Relaxed structures: In3Al2Sb5

In In3Al2Sb5, one Al atom in 8 (site 2 of 2) was replaced by Si, Ga or Sn. All runs used one cell of 40 atoms, in which the atoms and the lattice relaxed.

Si substituting for Al (site 2 of 2) in In3Al2Sb5 (R3m), 1 in 8, relaxed in r2SCAN:
{"group": "R3m", "cell": {"a": 9.073, "c": 55.341}, "sites": [["Al", "3a", 0, 0, 0.1012], ["Al", "9b", 0.0011, 0.5005, 0.8993], ["Al", "9b", 0.1669, 0.3338, 0.434], ["In", "3a", 0, 0, 0.2987], ["In", "3a", 0, 0, 0.4995], ["In", "3a", 0, 0, 0.7006], ["In", "9b", 0.0001, 0.5, 0.5002], ["In", "9b", 0.0005, 0.5002, 0.7012], ["In", "9b", 0.1675, 0.335, 0.6318], ["Sb", "3a", 0, 0, 0.053], ["Sb", "3a", 0, 0, 0.2474], ["Sb", "3a", 0, 0, 0.4483], ["Sb", "3a", 0, 0, 0.6494], ["Sb", "3a", 0, 0, 0.8527], ["Sb", "9b", 0.0001, 0.5, 0.6501], ["Sb", "9b", 0.0005, 0.5003, 0.247], ["Sb", "9b", 0.0013, 0.5006, 0.4489], ["Sb", "9b", 0.167, 0.3341, 0.3858], ["Sb", "9b", 0.1671, 0.3343, 0.1846], ["Si", "3a", 0, 0, 0.9002]]}

Si substituting for Al (site 2 of 2) in In3Al2Sb5 (R3m), 1 in 8, relaxed in PBEsol:
{"group": "R3m", "cell": {"a": 9.034, "c": 55.013}, "sites": [["Al", "3a", 0, 0, 0.1014], ["Al", "9b", 0.0015, 0.5007, 0.8994], ["Al", "9b", 0.167, 0.334, 0.4341], ["In", "3a", 0, 0, 0.2988], ["In", "3a", 0, 0, 0.4993], ["In", "3a", 0, 0, 0.7004], ["In", "9b", 0.0005, 0.5002, 0.7014], ["In", "9b", 0.1667, 0.3335, 0.8335], ["In", "9b", 0.1679, 0.3358, 0.6318], ["Sb", "3a", 0, 0, 0.053], ["Sb", "3a", 0, 0, 0.2474], ["Sb", "3a", 0, 0, 0.4481], ["Sb", "3a", 0, 0, 0.6491], ["Sb", "3a", 0, 0, 0.8526], ["Sb", "9b", 0.0014, 0.5007, 0.4488], ["Sb", "9b", 0.1667, 0.3334, 0.9836], ["Sb", "9b", 0.1672, 0.3344, 0.5803], ["Sb", "9b", 0.1673, 0.3345, 0.3858], ["Sb", "9b", 0.1673, 0.3346, 0.1846], ["Si", "3a", 0, 0, 0.9001]]}

Si substituting for Al (site 2 of 2) in In3Al2Sb5 (R3m), 1 in 8, relaxed in HSE06:
{"group": "R3m", "cell": {"a": 9.064, "c": 55.22}, "sites": [["Al", "3a", 0, 0, 0.1013], ["Al", "9b", 0.0007, 0.5004, 0.8993], ["Al", "9b", 0.1669, 0.3338, 0.4341], ["In", "3a", 0, 0, 0.2987], ["In", "3a", 0, 0, 0.4995], ["In", "3a", 0, 0, 0.7006], ["In", "9b", 0.0005, 0.5002, 0.7012], ["In", "9b", 0.0006, 0.5003, 0.5003], ["In", "9b", 0.1673, 0.3345, 0.6317], ["Sb", "3a", 0, 0, 0.0529], ["Sb", "3a", 0, 0, 0.2473], ["Sb", "3a", 0, 0, 0.4483], ["Sb", "3a", 0, 0, 0.6494], ["Sb", "3a", 0, 0, 0.853], ["Sb", "9b", 0.0003, 0.5001, 0.65], ["Sb", "9b", 0.0014, 0.5007, 0.4489], ["Sb", "9b", 0.0016, 0.5008, 0.2469], ["Sb", "9b", 0.167, 0.334, 0.3858], ["Sb", "9b", 0.1671, 0.3342, 0.1845], ["Si", "3a", 0, 0, 0.9006]]}

Ga substituting for Al (site 2 of 2) in In3Al2Sb5 (R3m), 1 in 8, relaxed in r2SCAN:
{"group": "R3m", "cell": {"a": 9.053, "c": 55.445}, "sites": [["Al", "3a", 0, 0, 0.6008], ["Al", "9b", 0.0003, 0.5001, 0.3995], ["Al", "9b", 0.1667, 0.3334, 0.9341], ["Ga", "3a", 0, 0, 0.3994], ["In", "3a", 0, 0, 0.201], ["In", "3a", 0, 0, 0.7987], ["In", "3a", 0, 0, 0.9998], ["In", "9b", 0.1667, 0.3334, 0.5344], ["In", "9b", 0.1667, 0.3334, 0.3332], ["In", "9b", 0.1669, 0.3338, 0.1319], ["Sb", "3a", 0, 0, 0.15], ["Sb", "3a", 0, 0, 0.3514], ["Sb", "3a", 0, 0, 0.5526], ["Sb", "3a", 0, 0, 0.7474], ["Sb", "3a", 0, 0, 0.9486], ["Sb", "9b", 0.0001, 0.5, 0.9487], ["Sb", "9b", 0.1667, 0.3334, 0.4835], ["Sb", "9b", 0.1667, 0.3334, 0.6847], ["Sb", "9b", 0.1668, 0.3335, 0.8859], ["Sb", "9b", 0.1671, 0.3341, 0.0807]]}

Ga substituting for Al (site 2 of 2) in In3Al2Sb5 (R3m), 1 in 8, relaxed in PBEsol:
{"group": "R3m", "cell": {"a": 9.014, "c": 55.118}, "sites": [["Al", "3a", 0, 0, 0.8991], ["Al", "9b", 0.0001, 0.5, 0.8992], ["Al", "9b", 0.1667, 0.3335, 0.4337], ["Ga", "3a", 0, 0, 0.1006], ["In", "3a", 0, 0, 0.2991], ["In", "3a", 0, 0, 0.5002], ["In", "3a", 0, 0, 0.7013], ["In", "9b", 0, 0.5, 0.2989], ["In", "9b", 0.0001, 0.5, 0.5001], ["In", "9b", 0.0005, 0.5002, 0.7014], ["Sb", "3a", 0, 0, 0.1486], ["Sb", "3a", 0, 0, 0.35], ["Sb", "3a", 0, 0, 0.5514], ["Sb", "3a", 0, 0, 0.7526], ["Sb", "3a", 0, 0, 0.9474], ["Sb", "9b", 0, 0.5, 0.3498], ["Sb", "9b", 0.0001, 0.5, 0.1486], ["Sb", "9b", 0.0002, 0.5001, 0.9474], ["Sb", "9b", 0.0011, 0.5006, 0.7526], ["Sb", "9b", 0.1667, 0.3334, 0.8847]]}

Ga substituting for Al (site 2 of 2) in In3Al2Sb5 (R3m), 1 in 8, relaxed in HSE06:
{"group": "R3m", "cell": {"a": 9.038, "c": 55.426}, "sites": [["Al", "3a", 0, 0, 0.8993], ["Al", "9b", 0, 0.5, 0.8993], ["Al", "9b", 0.1668, 0.3336, 0.4339], ["Ga", "3a", 0, 0, 0.1006], ["In", "3a", 0, 0, 0.299], ["In", "3a", 0, 0, 0.5002], ["In", "3a", 0, 0, 0.7013], ["In", "9b", 0, 0.5, 0.2989], ["In", "9b", 0.0001, 0.5, 0.5002], ["In", "9b", 0.0003, 0.5001, 0.7014], ["Sb", "3a", 0, 0, 0.1486], ["Sb", "3a", 0, 0, 0.3499], ["Sb", "3a", 0, 0, 0.5513], ["Sb", "3a", 0, 0, 0.7525], ["Sb", "3a", 0, 0, 0.9474], ["Sb", "9b", 0, 0.5, 0.1486], ["Sb", "9b", 0, 0.5, 0.3498], ["Sb", "9b", 0.0001, 0.5, 0.9474], ["Sb", "9b", 0.0004, 0.5002, 0.7525], ["Sb", "9b", 0.1667, 0.3334, 0.8846]]}

Sn substituting for Al (site 2 of 2) in In3Al2Sb5 (R3m), 1 in 8, relaxed in r2SCAN:
{"group": "R3m", "cell": {"a": 9.116, "c": 55.574}, "sites": [["Al", "3a", 0, 0, 0.8998], ["Al", "9b", 0.1671, 0.3342, 0.2325], ["Al", "9b", 0.1678, 0.3355, 0.4343], ["In", "3a", 0, 0, 0.2977], ["In", "3a", 0, 0, 0.5004], ["In", "3a", 0, 0, 0.7013], ["In", "9b", 0.0004, 0.5002, 0.2988], ["In", "9b", 0.0041, 0.502, 0.5009], ["In", "9b", 0.1679, 0.3358, 0.0337], ["Sb", "3a", 0, 0, 0.1511], ["Sb", "3a", 0, 0, 0.3485], ["Sb", "3a", 0, 0, 0.5514], ["Sb", "3a", 0, 0, 0.7526], ["Sb", "3a", 0, 0, 0.9478], ["Sb", "9b", 0.0004, 0.5002, 0.1489], ["Sb", "9b", 0.0007, 0.5004, 0.3499], ["Sb", "9b", 0.0009, 0.5004, 0.552], ["Sb", "9b", 0.1674, 0.3348, 0.2806], ["Sb", "9b", 0.1768, 0.3537, 0.0849], ["Sn", "3a", 0, 0, 0.0997]]}

Sn substituting for Al (site 2 of 2) in In3Al2Sb5 (R3m), 1 in 8, relaxed in PBEsol:
{"group": "R3m", "cell": {"a": 9.077, "c": 55.244}, "sites": [["Al", "3a", 0, 0, 0.3996], ["Al", "9b", 0.167, 0.3341, 0.7324], ["Al", "9b", 0.1682, 0.3364, 0.9343], ["In", "3a", 0, 0, 0.0005], ["In", "3a", 0, 0, 0.2012], ["In", "3a", 0, 0, 0.7977], ["In", "9b", 0.0003, 0.5002, 0.7988], ["In", "9b", 0.0044, 0.5022, 0.0009], ["In", "9b", 0.1677, 0.3354, 0.5336], ["Sb", "3a", 0, 0, 0.0516], ["Sb", "3a", 0, 0, 0.2525], ["Sb", "3a", 0, 0, 0.4478], ["Sb", "3a", 0, 0, 0.6512], ["Sb", "3a", 0, 0, 0.8486], ["Sb", "9b", 0.0007, 0.5003, 0.649], ["Sb", "9b", 0.0007, 0.5004, 0.0521], ["Sb", "9b", 0.0008, 0.5004, 0.8498], ["Sb", "9b", 0.1674, 0.3347, 0.7806], ["Sb", "9b", 0.1766, 0.3531, 0.5849], ["Sn", "3a", 0, 0, 0.5998]]}

Sn substituting for Al (site 2 of 2) in In3Al2Sb5 (R3m), 1 in 8, relaxed in HSE06:
{"group": "R3m", "cell": {"a": 9.099, "c": 55.507}, "sites": [["Al", "3a", 0, 0, 0.8998], ["Al", "9b", 0.1671, 0.3342, 0.2325], ["Al", "9b", 0.1674, 0.3348, 0.4343], ["In", "3a", 0, 0, 0.2977], ["In", "3a", 0, 0, 0.5003], ["In", "3a", 0, 0, 0.7014], ["In", "9b", 0.0003, 0.5002, 0.299], ["In", "9b", 0.0027, 0.5014, 0.5008], ["In", "9b", 0.1684, 0.3368, 0.0339], ["Sb", "3a", 0, 0, 0.1505], ["Sb", "3a", 0, 0, 0.3484], ["Sb", "3a", 0, 0, 0.5513], ["Sb", "3a", 0, 0, 0.7527], ["Sb", "3a", 0, 0, 0.9479], ["Sb", "9b", 0.0001, 0.5001, 0.149], ["Sb", "9b", 0.0004, 0.5002, 0.35], ["Sb", "9b", 0.0007, 0.5004, 0.5519], ["Sb", "9b", 0.1675, 0.335, 0.2807], ["Sb", "9b", 0.178, 0.3561, 0.085], ["Sn", "3a", 0, 0, 0.099]]}
